Relaxed structures: CaTe

In CaTe, every Ca atom was replaced by Sr or Pb. Each began in the structure of CaTe, and the atoms and the lattice relaxed within its symmetry.

SrTe (Fm-3m), relaxed in revPBE (SIESTA):
{"group": "Fm-3m", "cell": {"a": 6.779}, "sites": [["Sr", "4a", 0, 0, 0], ["Te", "4b", 0, 0, 0.5]]}

PbTe (Fm-3m), relaxed in revPBE (SIESTA):
{"group": "Fm-3m", "cell": {"a": 6.636}, "sites": [["Pb", "4a", 0, 0, 0], ["Te", "4b", 0, 0, 0.5]]}

PbTe (Fm-3m), held on the lattice of CaTe, relaxed in PBEsol (Quantum ESPRESSO):
{"group": "Fm-3m", "cell": {"a": 6.292}, "sites": [["Pb", "4a", 0, 0, 0], ["Te", "4b", 0, 0, 0.5]]}

PbTe (Fm-3m), held on the lattice of CaTe, relaxed in PBE (VASP):
{"group": "Fm-3m", "cell": {"a": 6.393}, "sites": [["Pb", "4a", 0, 0, 0], ["Te", "4b", 0, 0, 0.5]]}

PbTe (Fm-3m), held on the lattice of CaTe, relaxed in revPBE (SIESTA):
{"group": "Fm-3m", "cell": {"a": 6.45}, "sites": [["Pb", "4a", 0, 0, 0], ["Te", "4b", 0, 0, 0.5]]}
